Relaxed structures: MoWS2Te2

In MoWS2Te2, one Mo atom in 4 was replaced by Cr, Nb or Bi. All runs used one cell of 24 atoms, in which the atoms and the lattice relaxed.

Cr substituting for Mo in MoWS2Te2 (P-6m2), 1 in 4, relaxed in rev-vdW-DF2 (VASP):
{"group": "P-6m2", "cell": {"a": 6.653, "c": 13.272}, "sites": [["Cr", "1a", 0, 0, 0], ["Mo", "3j", 0.0054, 0.5027, 0], ["S", "2g", 0, 0, 0.3849], ["S", "6n", 0.5001, 0.0002, 0.3849], ["Te", "2h", "1/3", "2/3", 0.1453], ["Te", "6n", 0.3261, 0.1631, 0.1388], ["W", "1d", "1/3", "2/3", 0.5], ["W", "3k", 0.3333, 0.1666, 0.5]]}

Nb substituting for Mo in MoWS2Te2 (P-6m2), 1 in 4, relaxed in rev-vdW-DF2 (VASP):
{"group": "P-6m2", "cell": {"a": 6.648, "c": 13.424}, "sites": [["Mo", "3j", 0.5013, 0.0027, 0], ["Nb", "1a", 0, 0, 0], ["S", "2g", 0, 0, 0.3862], ["S", "6n", 0.0001, 0.5001, 0.3861], ["Te", "2h", "1/3", "2/3", 0.1407], ["Te", "6n", 0.3366, 0.1683, 0.1455], ["W", "1d", "1/3", "2/3", 0.5], ["W", "3k", 0.3334, 0.1667, 0.5]]}

Bi substituting for Mo in MoWS2Te2 (P-6m2), 1 in 4, relaxed in rev-vdW-DF2 (VASP):
{"group": "P-6m2", "cell": {"a": 6.596, "c": 14.286}, "sites": [["Bi", "1a", 0, 0, 0], ["Mo", "3j", 0.5317, 0.0633, 0], ["S", "2g", 0, 0, 0.3926], ["S", "6n", 0.0006, 0.5003, 0.3924], ["Te", "2h", "1/3", "2/3", 0.1125], ["Te", "6n", 0.3569, 0.1784, 0.165], ["W", "1d", "1/3", "2/3", 0.5], ["W", "3k", 0.3337, 0.1669, 0.5]]}
